Relaxed structures from a DFT study of Hf on Al's site in AlN (P63mc)

They can include metastable forms, forms that only their symmetry keeps from distorting, and reference structures, such as a clean host or a free molecule. Many lattices were held, and may come from another functional.

A supercell with the defect (35 Al, 1 Hf and 36 N atoms, charge +1), relaxed in r2SCAN:
72
Lattice="9.3154 0 0 4.6577 8.0673 0 0 0 9.952" pbc="T T T"
Al 3.153 1.794 0.015
Al 6.162 1.795 0.015
Al 4.658 4.482 0.006
Al 7.738 4.523 0.015
Al 10.893 4.523 0.015
Al 6.233 7.129 0.015
Al 12.398 7.129 0.015
Al 9.316 7.171 0.005
N 3.099 1.789 1.909
N 6.212 1.789 1.909
N 4.655 4.48 1.899
N 7.764 4.477 1.909
N 10.862 4.477 1.909
N 6.208 7.173 1.909
N 9.313 7.169 1.901
N 12.418 7.173 1.909
N 9.313 1.791 1.99
Al 1.579 0.881 2.546
Al 4.657 0.891 2.5
Al 7.735 0.881 2.546
Al 3.109 3.588 2.499
Al 6.206 3.588 2.499
Al 9.315 3.616 2.546
Al 4.658 6.27 2.499
Al 7.767 6.277 2.5
Al 10.863 6.277 2.5
N 1.556 0.898 4.43
N 4.66 0.896 4.39
N 7.764 0.898 4.43
N 3.11 3.589 4.39
N 6.21 3.589 4.39
N 9.318 3.589 4.43
N 4.66 6.274 4.39
N 7.767 6.278 4.39
N 10.868 6.278 4.39
Al 3.118 1.8 4.982
Al 6.198 1.8 4.983
Al 9.315 1.793 5.01
Al 4.658 4.482 4.985
Al 7.75 4.489 4.982
Al 10.881 4.489 4.982
Al 6.21 7.157 4.982
Al 9.316 7.171 4.983
Al 12.421 7.157 4.983
N 3.115 1.798 6.873
N 6.195 1.798 6.873
N 4.655 4.48 6.886
N 7.747 4.487 6.873
N 10.879 4.487 6.873
N 6.207 7.154 6.873
N 9.313 7.169 6.882
N 12.418 7.154 6.873
N 9.313 1.791 6.953
Al 1.594 0.872 7.416
Al 7.721 0.872 7.416
Al 9.315 3.633 7.416
Al 4.657 0.895 7.465
Al 3.108 3.587 7.467
Al 6.207 3.587 7.467
Al 4.657 6.271 7.467
Al 7.764 6.275 7.465
Al 10.866 6.275 7.465
N 1.67 0.832 9.321
N 7.65 0.832 9.321
N 9.318 3.72 9.321
N 4.66 0.893 9.364
N 3.102 3.584 9.373
N 6.218 3.584 9.373
N 4.66 6.283 9.373
N 7.77 6.28 9.364
N 10.865 6.279 9.364
Hf 9.316 1.793 9.901

A supercell with the defect (95 Al, 1 Hf and 96 N atoms, charge +1), relaxed in r2SCAN:
192
Lattice="12.4205 0 0 6.2102 10.7565 0 0 0 14.928" pbc="T T T"
Al 3.17 1.794 0.012
Al 6.21 1.795 0.01
Al 9.25 1.794 0.012
Al 4.664 4.485 0.007
Al 7.757 4.485 0.007
Al 10.835 4.537 0.012
Al 14.006 4.537 0.012
Al 6.21 7.165 0.007
Al 9.314 7.17 0.01
Al 12.42 7.18 0.006
Al 15.527 7.17 0.01
Al 7.795 9.804 0.012
Al 17.046 9.803 0.012
Al 10.875 9.856 0.006
Al 13.965 9.855 0.006
N 3.104 1.791 1.906
N 6.21 1.793 1.908
N 9.315 1.791 1.906
N 4.656 4.481 1.905
N 7.764 4.481 1.905
N 10.869 4.482 1.905
N 13.971 4.482 1.906
N 6.21 7.172 1.905
N 9.314 7.17 1.907
N 12.42 7.169 1.905
N 15.526 7.17 1.908
N 7.763 9.861 1.905
N 10.867 9.86 1.905
N 13.973 9.86 1.905
N 17.077 9.86 1.906
N 12.42 1.792 1.976
Al 1.583 0.879 2.538
Al 4.664 0.894 2.504
Al 7.756 0.893 2.504
Al 10.837 0.879 2.539
Al 3.109 3.587 2.505
Al 6.21 3.587 2.499
Al 9.312 3.588 2.504
Al 12.42 3.621 2.538
Al 4.659 6.274 2.499
Al 7.762 6.274 2.499
Al 10.867 6.282 2.504
Al 13.974 6.281 2.504
Al 6.21 8.96 2.504
Al 9.321 8.96 2.504
Al 12.42 8.964 2.497
Al 15.52 8.96 2.504
N 1.557 0.895 4.416
N 4.657 0.898 4.398
N 7.764 0.898 4.398
N 10.865 0.895 4.416
N 3.103 3.585 4.4
N 6.211 3.586 4.394
N 9.318 3.585 4.4
N 12.421 3.59 4.416
N 4.658 6.275 4.394
N 7.763 6.275 4.394
N 10.868 6.274 4.398
N 13.974 6.274 4.398
N 6.211 8.967 4.4
N 9.315 8.965 4.398
N 12.421 8.964 4.393
N 15.527 8.965 4.398
Al 3.11 1.794 5.001
Al 6.21 1.794 4.987
Al 9.31 1.794 5.001
Al 12.42 1.793 5.002
Al 4.659 4.483 4.986
Al 7.761 4.483 4.986
Al 10.864 4.485 5.001
Al 13.977 4.485 5.001
Al 6.21 7.169 4.986
Al 9.314 7.17 4.987
Al 12.42 7.172 4.988
Al 15.527 7.17 4.987
Al 7.764 9.855 5.001
Al 10.869 9.859 4.987
Al 13.972 9.859 4.987
Al 17.077 9.855 5.001
N 3.104 1.792 6.895
N 6.21 1.793 6.883
N 9.316 1.792 6.895
N 12.42 1.792 6.898
N 4.658 4.482 6.882
N 7.762 4.482 6.882
N 10.868 4.481 6.895
N 13.972 4.481 6.895
N 6.21 7.17 6.882
N 9.314 7.17 6.883
N 12.42 7.171 6.883
N 15.526 7.17 6.883
N 7.762 9.861 6.895
N 10.868 9.859 6.883
N 13.972 9.859 6.882
N 17.078 9.861 6.895
Al 1.552 0.897 7.486
Al 4.661 0.894 7.472
Al 7.76 0.894 7.472
Al 10.869 0.897 7.486
Al 3.109 3.588 7.474
Al 6.21 3.586 7.471
Al 9.311 3.588 7.474
Al 12.42 3.585 7.486
Al 4.658 6.274 7.471
Al 7.762 6.274 7.471
Al 10.868 6.278 7.472
Al 13.973 6.278 7.472
Al 6.21 8.959 7.474
Al 9.319 8.962 7.472
Al 12.42 8.964 7.472
Al 15.522 8.962 7.472
N 1.55 0.899 9.394
N 4.661 0.895 9.368
N 7.76 0.895 9.368
N 10.871 0.899 9.394
N 3.11 3.588 9.37
N 6.211 3.587 9.37
N 9.312 3.588 9.37
N 12.421 3.582 9.394
N 4.659 6.275 9.37
N 7.763 6.275 9.37
N 10.869 6.279 9.368
N 13.973 6.279 9.368
N 6.211 8.959 9.37
N 9.319 8.963 9.368
N 12.421 8.964 9.37
N 15.523 8.963 9.368
Al 3.117 1.797 9.948
Al 9.304 1.797 9.948
Al 10.858 4.49 9.948
Al 13.983 4.49 9.948
Al 7.765 9.848 9.948
Al 17.076 9.848 9.948
Al 6.21 1.794 9.954
Al 12.42 1.793 9.98
Al 4.661 4.484 9.958
Al 7.759 4.484 9.958
Al 6.21 7.167 9.958
Al 9.314 7.17 9.954
Al 12.42 7.173 9.956
Al 15.527 7.17 9.954
Al 10.87 9.859 9.956
Al 13.971 9.859 9.955
N 3.121 1.799 11.846
N 9.299 1.799 11.846
N 10.854 4.492 11.846
N 13.986 4.492 11.846
N 7.765 9.843 11.846
N 17.075 9.842 11.846
N 6.21 1.796 11.852
N 12.42 1.792 11.936
N 4.66 4.483 11.859
N 7.76 4.483 11.859
N 6.21 7.168 11.859
N 9.312 7.169 11.852
N 12.42 7.171 11.856
N 15.528 7.169 11.852
N 10.868 9.86 11.856
N 13.972 9.86 11.856
Al 1.6 0.869 12.39
Al 4.669 0.895 12.439
Al 7.751 0.894 12.439
Al 10.82 0.869 12.39
Al 3.111 3.589 12.438
Al 6.21 3.586 12.443
Al 9.309 3.589 12.438
Al 12.421 3.64 12.39
Al 4.658 6.275 12.443
Al 7.763 6.275 12.443
Al 10.864 6.285 12.439
Al 13.977 6.285 12.439
Al 6.21 8.957 12.438
Al 9.323 8.955 12.439
Al 12.42 8.964 12.444
Al 15.518 8.955 12.439
N 1.677 0.826 14.298
N 10.744 0.825 14.298
N 4.681 0.891 14.34
N 7.739 0.891 14.34
N 3.101 3.583 14.346
N 6.211 3.585 14.345
N 9.321 3.583 14.346
N 12.421 3.728 14.298
N 4.658 6.276 14.345
N 7.764 6.276 14.345
N 10.862 6.298 14.34
N 13.98 6.298 14.34
N 9.332 8.947 14.34
N 15.509 8.947 14.34
N 6.211 8.97 14.346
N 12.421 8.964 14.342
Hf 12.42 1.792 14.863

A supercell with the defect (35 Al, 1 Hf and 36 N atoms, charge +1), relaxed in HSE06 with r2SCAN's correction to the forces for the k-mesh:
72
Lattice="9.3133 0 0 4.6567 8.0656 0 0 0 9.9491" pbc="T T T"
Al 3.153 1.794 0.015
Al 6.161 1.794 0.015
Al 4.657 4.481 0.006
Al 7.736 4.522 0.015
Al 10.891 4.522 0.015
Al 6.232 7.127 0.015
Al 12.395 7.127 0.015
Al 9.314 7.17 0.005
N 3.098 1.788 1.909
N 6.21 1.788 1.909
N 4.654 4.479 1.899
N 7.762 4.476 1.908
N 10.859 4.476 1.908
N 6.206 7.171 1.908
N 9.311 7.167 1.901
N 12.415 7.171 1.909
N 9.311 1.79 1.986
Al 1.579 0.88 2.545
Al 4.656 0.89 2.499
Al 7.734 0.88 2.545
Al 3.108 3.587 2.498
Al 6.205 3.587 2.498
Al 9.313 3.616 2.545
Al 4.656 6.268 2.498
Al 7.766 6.276 2.499
Al 10.861 6.276 2.499
N 1.556 0.898 4.429
N 4.659 0.896 4.389
N 7.762 0.898 4.429
N 3.109 3.588 4.389
N 6.209 3.588 4.389
N 9.316 3.588 4.429
N 4.659 6.273 4.389
N 7.766 6.277 4.389
N 10.866 6.277 4.389
Al 3.117 1.8 4.981
Al 6.196 1.8 4.981
Al 9.313 1.793 5.008
Al 4.657 4.481 4.983
Al 7.749 4.488 4.981
Al 10.879 4.488 4.981
Al 6.209 7.155 4.981
Al 9.314 7.17 4.982
Al 12.418 7.155 4.981
N 3.115 1.798 6.871
N 6.194 1.798 6.871
N 4.654 4.479 6.884
N 7.746 4.486 6.871
N 10.876 4.486 6.871
N 6.206 7.152 6.871
N 9.311 7.167 6.88
N 12.416 7.152 6.871
N 9.311 1.79 6.951
Al 1.594 0.872 7.412
Al 7.719 0.872 7.412
Al 9.313 3.633 7.412
Al 4.656 0.894 7.463
Al 3.107 3.586 7.465
Al 6.205 3.586 7.465
Al 4.656 6.269 7.465
Al 7.762 6.274 7.463
Al 10.864 6.274 7.463
N 1.667 0.833 9.32
N 7.651 0.833 9.32
N 9.316 3.717 9.32
N 4.659 0.893 9.361
N 3.101 3.584 9.371
N 6.217 3.584 9.371
N 4.659 6.282 9.371
N 7.769 6.278 9.361
N 10.863 6.278 9.361
Hf 9.313 1.792 9.897

A supercell with the defect (35 Al, 1 Hf and 36 N atoms, charge +1), relaxed in PBEsol with r2SCAN's correction to the forces for the k-mesh:
72
Lattice="9.3391 0 0 4.6695 8.0879 0 0 0 9.9644" pbc="T T T"
Al 3.16 1.8 0.015
Al 6.179 1.8 0.015
Al 4.67 4.494 0.005
Al 7.757 4.533 0.015
Al 10.922 4.533 0.015
Al 6.248 7.148 0.015
Al 12.431 7.147 0.015
Al 9.339 7.189 0.004
N 3.106 1.793 1.913
N 6.227 1.793 1.913
N 4.667 4.491 1.903
N 7.783 4.488 1.912
N 10.889 4.488 1.913
N 6.223 7.191 1.912
N 9.336 7.187 1.904
N 12.45 7.191 1.913
N 9.336 1.795 1.987
Al 1.583 0.883 2.547
Al 4.669 0.893 2.502
Al 7.755 0.883 2.547
Al 3.117 3.597 2.501
Al 6.222 3.597 2.501
Al 9.339 3.625 2.547
Al 4.669 6.286 2.501
Al 7.787 6.293 2.502
Al 10.89 6.293 2.502
N 1.56 0.901 4.437
N 4.672 0.899 4.396
N 7.784 0.901 4.437
N 3.118 3.599 4.397
N 6.226 3.599 4.397
N 9.342 3.598 4.437
N 4.672 6.29 4.397
N 7.787 6.294 4.396
N 10.896 6.294 4.396
Al 3.126 1.805 4.987
Al 6.214 1.805 4.987
Al 9.339 1.798 5.016
Al 4.67 4.494 4.991
Al 7.77 4.501 4.988
Al 10.909 4.501 4.987
Al 6.226 7.175 4.988
Al 9.339 7.19 4.989
Al 12.453 7.175 4.987
N 3.123 1.803 6.882
N 6.21 1.803 6.883
N 4.667 4.491 6.896
N 7.766 4.498 6.883
N 10.906 4.498 6.882
N 6.223 7.172 6.883
N 9.336 7.187 6.892
N 12.45 7.171 6.882
N 9.336 1.795 6.962
Al 1.597 0.875 7.423
Al 7.741 0.875 7.423
Al 9.339 3.641 7.423
Al 4.669 0.897 7.474
Al 3.116 3.596 7.476
Al 6.223 3.596 7.476
Al 4.669 6.287 7.476
Al 7.784 6.291 7.474
Al 10.894 6.291 7.474
N 1.671 0.837 9.334
N 7.673 0.836 9.334
N 9.342 3.726 9.334
N 4.672 0.895 9.376
N 3.111 3.594 9.386
N 6.234 3.594 9.386
N 4.672 6.299 9.386
N 7.79 6.296 9.376
N 10.893 6.296 9.376
Hf 9.339 1.797 9.912
